Relaxed structures: Ba2CrNbO6

One point defect at a time was put into Ba2CrNbO6: O vacancy; Ba vacancy. The perfect cell has 40 atoms. Its lattice was held, and the atoms relaxed.

Ba2CrNbO6 (Fm-3m), spin-polarized, not the ground state, relaxed in r2SCAN+rVV10:
{"group": "Fm-3m", "cell": {"a": 8.029}, "sites": [["Ba", "8c", 0.25, 0.25, 0.25], ["Cr", "4a", 0, 0, 0], ["Nb", "4b", 0, 0, 0.5], ["O", "24e", 0, 0, 0.2509]]}

A neutral O vacancy in Ba2CrNbO6 (Fm-3m), 40-atom cell, spin-polarized, not the ground state, relaxed in r2SCAN:
{"group": "P4mm", "cell": {"a": 8.054, "c": 8.054}, "sites": [["Ba", "4d", 0.2475, 0.2475, 0.7506], ["Ba", "4d", 0.2481, 0.2481, 0.248], ["Cr", "1a", 0, 0, 0.0003], ["Cr", "1b", 0.5, 0.5, 0.9914], ["Cr", "2c", 0, 0.5, 0.5025], ["Nb", "1a", 0, 0, 0.4997], ["Nb", "1b", 0.5, 0.5, 0.4882], ["Nb", "2c", 0, 0.5, 0.9992], ["O", "1a", 0, 0, 0.2507], ["O", "1a", 0, 0, 0.7493], ["O", "1b", 0.5, 0.5, 0.2563], ["O", "2c", 0, 0.5, 0.25], ["O", "2c", 0, 0.5, 0.7506], ["O", "4e", 0, 0.2492, 0.4998], ["O", "4e", 0, 0.2506, 0.0009], ["O", "4f", 0.2479, 0.5, 0.9954], ["O", "4f", 0.2538, 0.5, 0.5077]]}

A neutral O vacancy in Ba2CrNbO6 (Fm-3m), 40-atom cell, spin-polarized, not the ground state, relaxed in PBEsol:
{"group": "P4mm", "cell": {"a": 7.987, "c": 7.987}, "sites": [["Ba", "4d", 0.2465, 0.2465, 0.751], ["Ba", "4d", 0.2476, 0.2476, 0.2479], ["Cr", "1a", 0, 0, 0.0006], ["Cr", "1b", 0.5, 0.5, 0.9957], ["Cr", "2c", 0, 0.5, 0.5031], ["Nb", "1a", 0, 0, 0.4995], ["Nb", "1b", 0.5, 0.5, 0.486], ["Nb", "2c", 0, 0.5, 0.9994], ["O", "1a", 0, 0, 0.2494], ["O", "1a", 0, 0, 0.7508], ["O", "1b", 0.5, 0.5, 0.2521], ["O", "2c", 0, 0.5, 0.2512], ["O", "2c", 0, 0.5, 0.7494], ["O", "4e", 0, 0.2492, 0.0009], ["O", "4e", 0, 0.2506, 0.5001], ["O", "4f", 0.2512, 0.5, 0.9945], ["O", "4f", 0.2529, 0.5, 0.5079]]}

A neutral O vacancy in Ba2CrNbO6 (Fm-3m), 40-atom cell, spin-polarized, not the ground state, relaxed in r2SCAN+rVV10:
{"group": "P4mm", "cell": {"a": 8.029, "c": 8.029}, "sites": [["Ba", "4d", 0.2481, 0.2481, 0.7507], ["Ba", "4d", 0.2488, 0.2488, 0.2481], ["Cr", "1a", 0, 0, 0.0004], ["Cr", "1b", 0.5, 0.5, 0.9903], ["Cr", "2c", 0, 0.5, 0.5022], ["Nb", "1a", 0, 0, 0.4997], ["Nb", "1b", 0.5, 0.5, 0.4899], ["Nb", "2c", 0, 0.5, 0.9993], ["O", "1a", 0, 0, 0.2506], ["O", "1a", 0, 0, 0.7494], ["O", "1b", 0.5, 0.5, 0.256], ["O", "2c", 0, 0.5, 0.2504], ["O", "2c", 0, 0.5, 0.7503], ["O", "4e", 0, 0.2494, 0.4997], ["O", "4e", 0, 0.2503, 0.001], ["O", "4f", 0.2481, 0.5, 0.9955], ["O", "4f", 0.2531, 0.5, 0.5072]]}

A neutral Ba vacancy in Ba2CrNbO6 (Fm-3m), 40-atom cell, spin-polarized, not the ground state, relaxed in r2SCAN:
{"group": "P-43m", "cell": {"a": 8.054}, "sites": [["Ba", "1b", 0.5, 0.5, 0.5], ["Ba", "3c", 0, 0.5, 0.5], ["Ba", "3d", 0, 0, 0.5], ["Cr", "4e", 0.2532, 0.2532, 0.2532], ["Nb", "4e", 0.2404, 0.2404, 0.7596], ["O", "12i", 0.0007, 0.2537, 0.7463], ["O", "12i", 0.2496, 0.2496, 0.4974]]}

A neutral Ba vacancy in Ba2CrNbO6 (Fm-3m), 40-atom cell, spin-polarized, not the ground state, relaxed in PBEsol:
{"group": "P-43m", "cell": {"a": 7.987}, "sites": [["Ba", "1b", 0.5, 0.5, 0.5], ["Ba", "3c", 0, 0.5, 0.5], ["Ba", "3d", 0, 0, 0.5], ["Cr", "4e", 0.251, 0.251, 0.251], ["Nb", "4e", 0.2422, 0.2422, 0.7578], ["O", "12i", 0.0019, 0.2534, 0.2534], ["O", "12i", 0.2495, 0.2495, 0.4976]]}

A neutral Ba vacancy in Ba2CrNbO6 (Fm-3m), 40-atom cell, spin-polarized, not the ground state, relaxed in r2SCAN+rVV10:
{"group": "P-43m", "cell": {"a": 8.029}, "sites": [["Ba", "1b", 0.5, 0.5, 0.5], ["Ba", "3c", 0, 0.5, 0.5], ["Ba", "3d", 0, 0, 0.5], ["Cr", "4e", 0.2523, 0.2523, 0.2523], ["Nb", "4e", 0.241, 0.241, 0.759], ["O", "12i", 0.0002, 0.2535, 0.2535], ["O", "12i", 0.2495, 0.2495, 0.4979]]}
